Relaxed structures: YSc2In2N5

The Sc and Y atoms of YSc2In2N5 were arranged in different patterns on the sites that they share. All patterns used one cell of 20 atoms with 6 of these sites, and the atoms and the lattice relaxed.

YSc2In2N5 (Cmcm), relaxed in r2SCAN (VASP):
{"group": "Cmcm", "cell": {"a": 4.662, "b": 23.255, "c": 4.668}, "sites": [["In", "4c", 0, 0.1515, 0.25], ["In", "4c", 0, 0.3486, 0.25], ["N", "4c", 0, 0.0467, 0.25], ["N", "4c", 0, 0.1498, 0.75], ["N", "4c", 0, 0.2498, 0.25], ["N", "4c", 0, 0.345, 0.75], ["N", "4c", 0, 0.4489, 0.25], ["Sc", "4c", 0, 0.0501, 0.75], ["Sc", "4c", 0, 0.2493, 0.75], ["Y", "4c", 0, 0.4472, 0.75]]}

YSc2In2N5 (Cmcm), relaxed in PBEsol (VASP):
{"group": "Cmcm", "cell": {"a": 4.63, "b": 23.149, "c": 4.639}, "sites": [["In", "4c", 0, 0.1513, 0.25], ["In", "4c", 0, 0.3488, 0.25], ["N", "4c", 0, 0.0461, 0.25], ["N", "4c", 0, 0.1497, 0.75], ["N", "4c", 0, 0.2497, 0.25], ["N", "4c", 0, 0.3449, 0.75], ["N", "4c", 0, 0.4495, 0.25], ["Sc", "4c", 0, 0.0496, 0.75], ["Sc", "4c", 0, 0.249, 0.75], ["Y", "4c", 0, 0.4471, 0.75]]}

YSc2In2N5 (Amm2), relaxed in PBEsol (VASP):
{"group": "Amm2", "cell": {"a": 4.629, "b": 4.632, "c": 23.228}, "sites": [["In", "2a", 0, 0, 0.6017], ["In", "2a", 0, 0, 0.8048], ["In", "2b", 0.5, 0, 0.1015], ["In", "2b", 0.5, 0, 0.3041], ["N", "2a", 0, 0, 0.1011], ["N", "2a", 0, 0, 0.3016], ["N", "2a", 0, 0, 0.4966], ["N", "2a", 0, 0, 0.7028], ["N", "2a", 0, 0, 0.9052], ["N", "2b", 0.5, 0, 0.2023], ["N", "2b", 0.5, 0, 0.4012], ["N", "2b", 0.5, 0, 0.6022], ["N", "2b", 0.5, 0, 0.8069], ["N", "2b", 0.5, 0, 0.9977], ["Sc", "2a", 0, 0, 0.203], ["Sc", "2a", 0, 0, 0.4017], ["Sc", "2a", 0, 0, 0.9991], ["Sc", "2b", 0.5, 0, 0.9021], ["Y", "2b", 0.5, 0, 0.5021], ["Y", "2b", 0.5, 0, 0.7042]]}
